Relaxed structures: SnGe

The amount of In in SnGe was varied, by putting it in place of one Sn atom in cells of 32, 16 and 8 atoms. In each cell the atoms and the lattice relaxed.

SnGe (F-43m), relaxed in rSCAN (GPAW):
{"group": "F-43m", "cell": {"a": 6.121}, "sites": [["Ge", "4d", 0.25, 0.25, 0.75], ["Sn", "4a", 0, 0, 0]]}

In substituting for Sn in SnGe (F-43m), 6.25% In, relaxed in r2SCAN (VASP):
{"group": "I-43m", "cell": {"a": 12.252}, "sites": [["Ge", "8c", 0.124, 0.124, 0.876], ["Ge", "24g", 0.1246, 0.1246, 0.3743], ["In", "2a", 0, 0, 0], ["Sn", "6b", 0, 0, 0.5], ["Sn", "24g", 0.0018, 0.2498, 0.7502]]}

In substituting for Sn in SnGe (F-43m), 6.25% In, relaxed in PBE (GPAW):
{"group": "I-43m", "cell": {"a": 12.406}, "sites": [["Ge", "8c", 0.1238, 0.1238, 0.8762], ["Ge", "24g", 0.1246, 0.1246, 0.3742], ["In", "2a", 0, 0, 0], ["Sn", "6b", 0, 0, 0.5], ["Sn", "24g", 0.0019, 0.2498, 0.7502]]}

In substituting for Sn in SnGe (F-43m), 6.25% In, relaxed in LDA (SIESTA):
{"group": "I-43m", "cell": {"a": 12.182}, "sites": [["Ge", "8c", 0.1236, 0.1236, 0.8764], ["Ge", "24g", 0.1246, 0.1246, 0.3742], ["In", "2a", 0, 0, 0], ["Sn", "6b", 0, 0, 0.5], ["Sn", "24g", 0.0019, 0.2498, 0.7502]]}

In substituting for Sn in SnGe (F-43m), 12.5% In, relaxed in r2SCAN (VASP):
{"group": "F-43m", "cell": {"a": 12.251}, "sites": [["Ge", "16e", 0.1236, 0.1236, 0.8764], ["Ge", "16e", 0.1255, 0.1255, 0.3745], ["In", "4a", 0, 0, 0], ["Sn", "4b", 0, 0, 0.5], ["Sn", "24g", 0.0024, 0.25, 0.75]]}

In substituting for Sn in SnGe (F-43m), 12.5% In, relaxed in PBE (GPAW):
{"group": "F-43m", "cell": {"a": 12.404}, "sites": [["Ge", "16e", 0.1235, 0.1235, 0.8765], ["Ge", "16e", 0.1255, 0.1255, 0.3745], ["In", "4a", 0, 0, 0], ["Sn", "4b", 0, 0, 0.5], ["Sn", "24g", 0.0025, 0.25, 0.75]]}

In substituting for Sn in SnGe (F-43m), 12.5% In, relaxed in LDA (SIESTA):
{"group": "F-43m", "cell": {"a": 12.178}, "sites": [["Ge", "16e", 0.1233, 0.1233, 0.8767], ["Ge", "16e", 0.1255, 0.1255, 0.3745], ["In", "4a", 0, 0, 0], ["Sn", "4b", 0, 0, 0.5], ["Sn", "24g", 0.0025, 0.25, 0.75]]}

In substituting for Sn in SnGe (F-43m), 25% In, relaxed in r2SCAN (VASP):
{"group": "P-43m", "cell": {"a": 6.127}, "sites": [["Ge", "4e", 0.2485, 0.2485, 0.2485], ["In", "1a", 0, 0, 0], ["Sn", "3c", 0, 0.5, 0.5]]}

In substituting for Sn in SnGe (F-43m), 25% In, relaxed in PBE (GPAW):
{"group": "P-43m", "cell": {"a": 6.204}, "sites": [["Ge", "4e", 0.2483, 0.2483, 0.2483], ["In", "1a", 0, 0, 0], ["Sn", "3c", 0, 0.5, 0.5]]}

In substituting for Sn in SnGe (F-43m), 25% In, relaxed in rSCAN (GPAW):
{"group": "P-43m", "cell": {"a": 6.12}, "sites": [["Ge", "4e", 0.2484, 0.2484, 0.2484], ["In", "1a", 0, 0, 0], ["Sn", "3c", 0, 0.5, 0.5]]}
